Relaxed structures: HfTi7Si8

One point defect at a time was put into HfTi7Si8: Si vacancy (site 7 of 8); Ti vacancy (site 1 of 7). The perfect cell has 32 atoms. Its lattice was held, and the atoms relaxed.

A neutral Si vacancy (site 7 of 8) in HfTi7Si8 (Pm), 32-atom cell, relaxed in r2SCAN:
31
Lattice="0 -7.3051 0 8.2408 0 -0.0079 -2.1459 -3.6525 7.9955" pbc="T T T"
Ti 6.91 -7.263 0.192
Ti 6.91 -3.695 0.192
Ti 3.576 -7.321 1.226
Si 5.406 -5.479 1.239
Ti 3.576 -3.637 1.226
Si 5.455 -1.826 1.185
Si 0.821 -7.302 1.683
Si 0.821 -3.656 1.683
Si 2.198 -5.479 2.443
Si 2.179 -1.826 2.43
Si 5.835 -7.316 2.726
Si 5.835 -3.642 2.726
Ti -0.595 -5.479 2.8
Ti -0.578 -1.826 2.792
Ti 4.37 -5.479 3.793
Ti 4.332 -1.826 3.815
Ti 1.775 -7.302 4.21
Ti 1.775 -3.655 4.21
Si 0.272 -9.131 5.197
Ti 6.665 -7.352 5.167
Si 0.213 -5.479 5.224
Ti 6.665 -3.606 5.167
Si 4.005 -7.216 5.629
Si 4.005 -3.742 5.629
Si 5.181 -9.131 6.346
Ti 2.538 -9.131 6.736
Si 0.722 -7.302 6.707
Si 0.722 -3.656 6.707
Ti 2.507 -5.479 6.77
Hf -0.859 -9.131 7.798
Hf -0.922 -5.479 7.786

A neutral Si vacancy (site 7 of 8) in HfTi7Si8 (Pm), 32-atom cell, relaxed in PBEsol:
31
Lattice="0 -7.2797 0 8.1855 0 0.0029 -2.121 -3.6399 7.9463" pbc="T T T"
Ti 6.864 -7.245 0.196
Ti 6.864 -3.675 0.196
Ti 3.555 -7.294 1.225
Si 5.37 -5.46 1.229
Ti 3.555 -3.626 1.225
Si 5.413 -1.82 1.187
Si 0.808 -7.277 1.671
Si 0.808 -3.642 1.671
Si 2.192 -5.46 2.435
Si 2.173 -1.82 2.42
Si 5.802 -7.289 2.728
Si 5.802 -3.63 2.728
Ti -0.591 -5.46 2.782
Ti -0.577 -1.82 2.776
Ti 4.346 -5.46 3.774
Ti 4.31 -1.82 3.804
Ti 1.772 -7.278 4.186
Ti 1.772 -3.642 4.186
Si 0.272 -9.1 5.161
Ti 6.628 -7.316 5.155
Si 0.224 -5.46 5.182
Ti 6.628 -3.603 5.155
Si 3.984 -7.183 5.597
Si 3.984 -3.737 5.597
Si 5.16 -9.1 6.32
Ti 2.531 -9.1 6.693
Si 0.731 -7.274 6.675
Ti 2.503 -5.46 6.733
Si 0.731 -3.645 6.675
Hf -0.922 -5.46 7.731
Hf -0.839 -9.1 7.755

A neutral Ti vacancy (site 1 of 7) in HfTi7Si8 (Pm), 32-atom cell, relaxed in r2SCAN:
31
Lattice="0 -7.3051 0 8.2408 0 -0.0079 -2.1459 -3.6525 7.9955" pbc="T T T"
Ti 6.934 -7.305 0.2
Ti 6.938 -3.653 0.214
Ti 3.571 -3.653 1.226
Si 5.328 -5.532 1.252
Si 5.328 -1.773 1.252
Si 0.844 -7.305 1.674
Si 0.848 -3.653 1.719
Si 2.252 -5.522 2.391
Si 2.252 -1.783 2.391
Si 5.85 -3.653 2.687
Si 5.808 -7.305 2.763
Ti -0.585 -5.494 2.798
Ti -0.585 -1.811 2.798
Ti 4.369 -5.447 3.82
Ti 4.369 -1.858 3.82
Ti 1.744 -7.305 4.222
Ti 1.743 -3.653 4.183
Si 0.253 -9.142 5.209
Ti 6.67 -7.305 5.199
Si 0.253 -5.468 5.209
Ti 6.646 -3.653 5.158
Si 3.914 -7.305 5.558
Si 3.902 -3.653 5.584
Si 5.211 -9.131 6.373
Si 5.211 -5.479 6.373
Ti 2.535 -9.12 6.734
Si 0.741 -7.305 6.714
Ti 2.535 -5.49 6.734
Si 0.734 -3.653 6.706
Hf -0.842 -9.118 7.81
Hf -0.842 -5.492 7.81

A neutral Ti vacancy (site 1 of 7) in HfTi7Si8 (Pm), 32-atom cell, relaxed in PBEsol:
31
Lattice="0 -7.2797 0 8.1855 0 0.0029 -2.121 -3.6399 7.9463" pbc="T T T"
Ti 6.887 -7.28 0.207
Ti 6.881 -3.64 0.221
Si 5.272 -5.524 1.245
Ti 3.549 -3.64 1.22
Si 5.272 -1.756 1.245
Si 0.833 -7.28 1.66
Si 0.842 -3.64 1.711
Si 2.263 -5.512 2.377
Si 2.263 -1.768 2.377
Si 5.817 -3.64 2.68
Si 5.776 -7.28 2.766
Ti -0.58 -5.477 2.777
Ti -0.58 -1.803 2.777
Ti 4.351 -5.425 3.812
Ti 4.351 -1.855 3.812
Ti 1.733 -7.28 4.193
Ti 1.741 -3.64 4.157
Ti 6.608 -3.64 5.145
Si 0.255 -9.116 5.173
Ti 6.633 -7.28 5.183
Si 0.255 -5.443 5.173
Si 3.889 -7.28 5.521
Si 3.877 -3.64 5.554
Si 5.187 -9.098 6.35
Si 5.187 -5.461 6.35
Ti 2.526 -9.084 6.691
Si 0.748 -7.28 6.676
Ti 2.526 -5.475 6.691
Si 0.753 -3.64 6.698
Hf -0.825 -9.085 7.766
Hf -0.825 -5.475 7.766
